Computed properties of La3CuN3 (P4/mmm)

The starting structure is a calculated one from the Alexandria database (agm005900910).

Method
Structure relaxed by r2SCAN in our DFT code. Relaxed separately: the hybrid HSE06 (our DFT code) and PBEsol (our DFT code).

Computing times, on virtual CPUs of a shared AMD EPYC server
Method | k-points | One run
r2SCAN (our DFT code) | 11×11×5 | 56 s on 1 CPU
r2SCAN (VASP) | 11×11×5 | not given
PBEsol (our DFT code) | 11×11×5 | 30 s on 1 CPU
rSCAN (VASP) | 11×11×5 | not given
HSE06 (our DFT code) | 9×9×4 | 59 s on 4 CPUs
One run is the wall time to compute the 7-atom cell from scratch, at fixed geometry with those k-points, plus any analysis of its bands, orbitals and charges, which differs between methods.

HSE06 tends to make a metal's bands too wide and its moments too large, so a GGA is often nearer to measurement. The density of states is a broadened average over interpolated bands, and can be 20% or more from the value at the Fermi level itself.

Structure
The crystal is tetragonal (P4/mmm). Its primitive cell in JSON:
{"lattice_angstrom": [[3.7728, 0.0, 0.0], [0.0, 3.7728, 0.0], [0.0, 0.0, 8.7234]], "species": ["N", "N", "N", "Cu", "La", "La", "La"], "fractional": [[0.5, 0.5, 0.0], [0.0, 0.0, 0.2854], [0.0, 0.0, 0.7146], [0.0, 0.0, 0.5], [0.0, 0.0, 0.0], [0.5, 0.5, 0.2891], [0.5, 0.5, 0.7109]]}

Properties
Formation energy (eV/atom): r2SCAN gives −1.287, HSE06 gives −1.149, PBEsol gives −1.188
Volume per atom (Å³): r2SCAN gives 17.74, HSE06 gives 17.63, PBEsol gives 17.23
Bulk modulus (GPa): r2SCAN gives 121, HSE06 gives 122, PBEsol gives 125
Density of states at E_F (states/eV per atom): r2SCAN gives 0.21, HSE06 gives 0.18, PBEsol gives 0.22
Shear modulus (GPa): r2SCAN gives 63, HSE06 gives 66, PBEsol gives 64
Debye temperature from elasticity (K): r2SCAN gives 382, HSE06 gives 391, PBEsol gives 384

It has no band gap in r2SCAN. It has none in HSE06 either. VdW-DF2 in the program VASP disagrees on the volume per atom, giving 19.06 Å³. LDA in the program GPAW has no result, as it didn't converge within the allowed steps.

Stability
At 0 K, PBEsol finds no imaginary vibration at the zone centre.